Relaxed structures: In3AlAs2Sb2

A uniaxial stress strained In3AlAs2Sb2 along [010]. Positive strain is tensile. Indices refer to the conventional cell of the ordered crystal (Pmm2). On the tetragonal axes of the simpler crystal in which Al and In aren't told apart, [010] is of the type <100>. The atoms and the rest of the lattice relaxed, so that the only stress is the imposed one.

In3AlAs2Sb2 (Pmm2), relaxed in LDA (VASP):
{"group": "Pmm2", "cell": {"a": 4.345, "b": 4.375, "c": 12.283}, "sites": [["Al", "1d", 0.5, 0.5, 0.7322], ["As", "1b", 0, 0.5, 0.6289], ["As", "1c", 0.5, 0, 0.3873], ["In", "1a", 0, 0, 0.5082], ["In", "1a", 0, 0, 0.9927], ["In", "1d", 0.5, 0.5, 0.2679], ["Sb", "1b", 0, 0.5, 0.1292], ["Sb", "1c", 0.5, 0, 0.8536]]}

In3AlAs2Sb2 (Pmm2), relaxed in GAM (VASP):
{"group": "Pmm2", "cell": {"a": 4.507, "b": 4.532, "c": 12.802}, "sites": [["Al", "1d", 0.5, 0.5, 0.7337], ["As", "1b", 0, 0.5, 0.631], ["As", "1c", 0.5, 0, 0.3876], ["In", "1a", 0, 0, 0.5091], ["In", "1a", 0, 0, 0.9914], ["In", "1d", 0.5, 0.5, 0.267], ["Sb", "1b", 0, 0.5, 0.1282], ["Sb", "1c", 0.5, 0, 0.852]]}

In3AlAs2Sb2 (Pmm2), +1% uniaxial strain along [010], relaxed in r2SCAN (our DFT code):
{"group": "Pmm2", "cell": {"a": 4.395, "b": 4.462, "c": 12.372}, "sites": [["Al", "1d", 0.5, 0.5, 0.7326], ["As", "1b", 0, 0.5, 0.6293], ["As", "1c", 0.5, 0, 0.3875], ["In", "1a", 0, 0, 0.5089], ["In", "1a", 0, 0, 0.9924], ["In", "1d", 0.5, 0.5, 0.2683], ["Sb", "1b", 0, 0.5, 0.1288], ["Sb", "1c", 0.5, 0, 0.8522]]}

In3AlAs2Sb2 (Pmm2), +1% uniaxial strain along [010], relaxed in PBEsol (our DFT code):
{"group": "Pmm2", "cell": {"a": 4.376, "b": 4.452, "c": 12.316}, "sites": [["Al", "1d", 0.5, 0.5, 0.7326], ["As", "1b", 0, 0.5, 0.629], ["As", "1c", 0.5, 0, 0.3872], ["In", "1a", 0, 0, 0.5091], ["In", "1a", 0, 0, 0.9927], ["In", "1d", 0.5, 0.5, 0.2686], ["Sb", "1b", 0, 0.5, 0.1286], ["Sb", "1c", 0.5, 0, 0.8522]]}

In3AlAs2Sb2 (Pmm2), +1% uniaxial strain along [010], relaxed in LDA (VASP):
{"group": "Pmm2", "cell": {"a": 4.344, "b": 4.419, "c": 12.214}, "sites": [["Al", "1d", 0.5, 0.5, 0.7324], ["As", "1b", 0, 0.5, 0.6285], ["As", "1c", 0.5, 0, 0.387], ["In", "1a", 0, 0, 0.5086], ["In", "1a", 0, 0, 0.9931], ["In", "1d", 0.5, 0.5, 0.2685], ["Sb", "1b", 0, 0.5, 0.1288], ["Sb", "1c", 0.5, 0, 0.853]]}

In3AlAs2Sb2 (Pmm2), +1% uniaxial strain along [010], relaxed in GAM (VASP):
{"group": "Pmm2", "cell": {"a": 4.506, "b": 4.578, "c": 12.745}, "sites": [["Al", "1d", 0.5, 0.5, 0.7339], ["As", "1b", 0, 0.5, 0.6307], ["As", "1c", 0.5, 0, 0.3874], ["In", "1a", 0, 0, 0.5094], ["In", "1a", 0, 0, 0.9917], ["In", "1d", 0.5, 0.5, 0.2674], ["Sb", "1b", 0, 0.5, 0.1279], ["Sb", "1c", 0.5, 0, 0.8516]]}

In3AlAs2Sb2 (Pmm2), +2% uniaxial strain along [010], relaxed in r2SCAN (our DFT code):
{"group": "Pmm2", "cell": {"a": 4.394, "b": 4.506, "c": 12.305}, "sites": [["Al", "1d", 0.5, 0.5, 0.7328], ["As", "1b", 0, 0.5, 0.629], ["As", "1c", 0.5, 0, 0.3873], ["In", "1a", 0, 0, 0.5093], ["In", "1a", 0, 0, 0.9928], ["In", "1d", 0.5, 0.5, 0.2688], ["Sb", "1b", 0, 0.5, 0.1284], ["Sb", "1c", 0.5, 0, 0.8516]]}

In3AlAs2Sb2 (Pmm2), +2% uniaxial strain along [010], relaxed in PBEsol (our DFT code):
{"group": "Pmm2", "cell": {"a": 4.375, "b": 4.496, "c": 12.247}, "sites": [["Al", "1d", 0.5, 0.5, 0.7328], ["As", "1b", 0, 0.5, 0.6286], ["As", "1c", 0.5, 0, 0.387], ["In", "1a", 0, 0, 0.5096], ["In", "1a", 0, 0, 0.9931], ["In", "1d", 0.5, 0.5, 0.2692], ["Sb", "1b", 0, 0.5, 0.1282], ["Sb", "1c", 0.5, 0, 0.8516]]}

In3AlAs2Sb2 (Pmm2), +2% uniaxial strain along [010], relaxed in LDA (VASP):
{"group": "Pmm2", "cell": {"a": 4.343, "b": 4.463, "c": 12.144}, "sites": [["Al", "1d", 0.5, 0.5, 0.7327], ["As", "1b", 0, 0.5, 0.6281], ["As", "1c", 0.5, 0, 0.3867], ["In", "1a", 0, 0, 0.5091], ["In", "1a", 0, 0, 0.9935], ["In", "1d", 0.5, 0.5, 0.2691], ["Sb", "1b", 0, 0.5, 0.1284], ["Sb", "1c", 0.5, 0, 0.8523]]}

In3AlAs2Sb2 (Pmm2), +2% uniaxial strain along [010], relaxed in GAM (VASP):
{"group": "Pmm2", "cell": {"a": 4.505, "b": 4.623, "c": 12.689}, "sites": [["Al", "1d", 0.5, 0.5, 0.7341], ["As", "1b", 0, 0.5, 0.6305], ["As", "1c", 0.5, 0, 0.3871], ["In", "1a", 0, 0, 0.5098], ["In", "1a", 0, 0, 0.992], ["In", "1d", 0.5, 0.5, 0.2677], ["Sb", "1b", 0, 0.5, 0.1275], ["Sb", "1c", 0.5, 0, 0.8512]]}

In3AlAs2Sb2 (Pmm2), +3% uniaxial strain along [010], relaxed in r2SCAN (our DFT code):
{"group": "Pmm2", "cell": {"a": 4.393, "b": 4.55, "c": 12.237}, "sites": [["Al", "1d", 0.5, 0.5, 0.733], ["As", "1b", 0, 0.5, 0.6286], ["As", "1c", 0.5, 0, 0.387], ["In", "1a", 0, 0, 0.5098], ["In", "1a", 0, 0, 0.9931], ["In", "1d", 0.5, 0.5, 0.2694], ["Sb", "1b", 0, 0.5, 0.1281], ["Sb", "1c", 0.5, 0, 0.851]]}

In3AlAs2Sb2 (Pmm2), +3% uniaxial strain along [010], relaxed in PBEsol (our DFT code):
{"group": "Pmm2", "cell": {"a": 4.374, "b": 4.54, "c": 12.176}, "sites": [["Al", "1d", 0.5, 0.5, 0.733], ["As", "1b", 0, 0.5, 0.6283], ["As", "1c", 0.5, 0, 0.3867], ["In", "1a", 0, 0, 0.5101], ["In", "1a", 0, 0, 0.9934], ["In", "1d", 0.5, 0.5, 0.2698], ["Sb", "1b", 0, 0.5, 0.1278], ["Sb", "1c", 0.5, 0, 0.851]]}

In3AlAs2Sb2 (Pmm2), +3% uniaxial strain along [010], relaxed in LDA (VASP):
{"group": "Pmm2", "cell": {"a": 4.342, "b": 4.507, "c": 12.071}, "sites": [["Al", "1d", 0.5, 0.5, 0.7329], ["As", "1b", 0, 0.5, 0.6277], ["As", "1c", 0.5, 0, 0.3865], ["In", "1a", 0, 0, 0.5096], ["In", "1a", 0, 0, 0.9939], ["In", "1d", 0.5, 0.5, 0.2698], ["Sb", "1b", 0, 0.5, 0.128], ["Sb", "1c", 0.5, 0, 0.8516]]}

In3AlAs2Sb2 (Pmm2), +3% uniaxial strain along [010], relaxed in GAM (VASP):
{"group": "Pmm2", "cell": {"a": 4.505, "b": 4.669, "c": 12.634}, "sites": [["Al", "1d", 0.5, 0.5, 0.7343], ["As", "1b", 0, 0.5, 0.6303], ["As", "1c", 0.5, 0, 0.3869], ["In", "1a", 0, 0, 0.5101], ["In", "1a", 0, 0, 0.9924], ["In", "1d", 0.5, 0.5, 0.2681], ["Sb", "1b", 0, 0.5, 0.1272], ["Sb", "1c", 0.5, 0, 0.8507]]}

In3AlAs2Sb2 (Pmm2), +3% uniaxial strain along [010], other dimensions held, relaxed in r2SCAN (our DFT code):
{"group": "Pmm2", "cell": {"a": 4.396, "b": 4.55, "c": 12.438}, "sites": [["Al", "1d", 0.5, 0.5, 0.7332], ["As", "1b", 0, 0.5, 0.6285], ["As", "1c", 0.5, 0, 0.3868], ["In", "1a", 0, 0, 0.5095], ["In", "1a", 0, 0, 0.9933], ["In", "1d", 0.5, 0.5, 0.2691], ["Sb", "1b", 0, 0.5, 0.128], ["Sb", "1c", 0.5, 0, 0.8515]]}

In3AlAs2Sb2 (Pmm2), +3% uniaxial strain along [010], other dimensions held, relaxed in PBEsol (our DFT code):
{"group": "Pmm2", "cell": {"a": 4.377, "b": 4.54, "c": 12.385}, "sites": [["Al", "1d", 0.5, 0.5, 0.7334], ["As", "1b", 0, 0.5, 0.6282], ["As", "1c", 0.5, 0, 0.3865], ["In", "1a", 0, 0, 0.5097], ["In", "1a", 0, 0, 0.9935], ["In", "1d", 0.5, 0.5, 0.2692], ["Sb", "1b", 0, 0.5, 0.1278], ["Sb", "1c", 0.5, 0, 0.8517]]}

In3AlAs2Sb2 (Pmm2), +3% uniaxial strain along [010], other dimensions held, relaxed in LDA (VASP):
{"group": "Pmm2", "cell": {"a": 4.345, "b": 4.507, "c": 12.283}, "sites": [["Al", "1d", 0.5, 0.5, 0.7332], ["As", "1b", 0, 0.5, 0.6276], ["As", "1c", 0.5, 0, 0.3863], ["In", "1a", 0, 0, 0.5092], ["In", "1a", 0, 0, 0.994], ["In", "1d", 0.5, 0.5, 0.2692], ["Sb", "1b", 0, 0.5, 0.128], ["Sb", "1c", 0.5, 0, 0.8524]]}

In3AlAs2Sb2 (Pmm2), +3% uniaxial strain along [010], other dimensions held, relaxed in GAM (VASP):
{"group": "Pmm2", "cell": {"a": 4.507, "b": 4.669, "c": 12.801}, "sites": [["Al", "1d", 0.5, 0.5, 0.7345], ["As", "1b", 0, 0.5, 0.6304], ["As", "1c", 0.5, 0, 0.3868], ["In", "1a", 0, 0, 0.5099], ["In", "1a", 0, 0, 0.9924], ["In", "1d", 0.5, 0.5, 0.2678], ["Sb", "1b", 0, 0.5, 0.1272], ["Sb", "1c", 0.5, 0, 0.8511]]}
